Relaxed structures: CdMgBr2I2

Shear strain was applied to CdMgBr2I2 between [010] and [001]. The strain is the decrease of the right angle between them, in hundredths of a radian. Indices refer to the conventional cell of the ordered crystal (Pmm2). On the tetragonal axes of the simpler crystal in which Br and I aren't told apart, [001] is of the type <001> and [010] is of the type <100>. Only the atoms relaxed in the strained cells.

CdMgBr2I2 (Pmm2), +1.2% shear strain between [010] and [001], relaxed in PBE+D3(BJ) (GPAW) (doubtful):
{"group": "Pm", "cell": {"a": 4.226, "b": 4.222, "c": 12.016, "beta": 90.69}, "sites": [["Br", "1b", 0.9971, 0.5, 0.3734], ["Br", "1b", 0.9999, 0.5, 0.8617], ["Cd", "1b", 0.5051, 0.5, 0.9935], ["I", "1a", 0.5001, 0, 0.1453], ["I", "1a", 0.5013, 0, 0.6346], ["Mg", "1a", 0.9965, 0, 0.4915]]}

CdMgBr2I2 (Pmm2), +2.4% shear strain between [010] and [001], relaxed in PBE+D3(BJ) (GPAW) (doubtful):
{"group": "Pm", "cell": {"a": 4.226, "b": 4.222, "c": 12.016, "beta": 91.38}, "sites": [["Br", "1b", 0.9943, 0.5, 0.3735], ["Br", "1b", 0.9997, 0.5, 0.8617], ["Cd", "1b", 0.5101, 0.5, 0.9935], ["I", "1a", 0.5002, 0, 0.1452], ["I", "1a", 0.5026, 0, 0.6346], ["Mg", "1a", 0.9931, 0, 0.4915]]}

CdMgBr2I2 (Pmm2), +3.6% shear strain between [010] and [001], relaxed in PBE+D3(BJ) (GPAW) (doubtful):
{"group": "Pm", "cell": {"a": 4.227, "b": 4.222, "c": 12.017, "beta": 92.06}, "sites": [["Br", "1b", 0.0008, 0.5, 0.8617], ["Br", "1b", 0.9905, 0.5, 0.3735], ["Cd", "1b", 0.5168, 0.5, 0.9935], ["I", "1a", 0.5001, 0, 0.1451], ["I", "1a", 0.503, 0, 0.6347], ["Mg", "1a", 0.9888, 0, 0.4915]]}
